Relaxed structures: BaGe

The crystal structure of BaGe was changed from Cmcm to NiAs type or wurtzite. The composition was held, and the atoms and the lattice relaxed within each structure's symmetry.

BaGe (Cmcm), relaxed in LDA:
{"group": "Cmcm", "cell": {"a": 4.939, "b": 11.8, "c": 4.175}, "sites": [["Ba", "4c", 0, 0.1393, 0.75], ["Ge", "4c", 0, 0.4356, 0.75]]}

BaGe (P63/mmc), started as NiAs type, unstable to distortion according to a learned potential, relaxed in LDA (doubtful):
{"group": "P6_3/mmc", "cell": {"a": 4.036, "c": 9.594}, "sites": [["Ba", "2a", 0, 0, 0], ["Ge", "2c", "1/3", "2/3", 0.25]]}

BaGe (P63/mmc), started as wurtzite, unstable to distortion according to a learned potential, relaxed in LDA:
{"group": "P6_3/mmc", "cell": {"a": 5.656, "c": 6.325}, "sites": [["Ba", "2d", "1/3", "2/3", 0.75], ["Ge", "2c", "1/3", "2/3", 0.25]]}
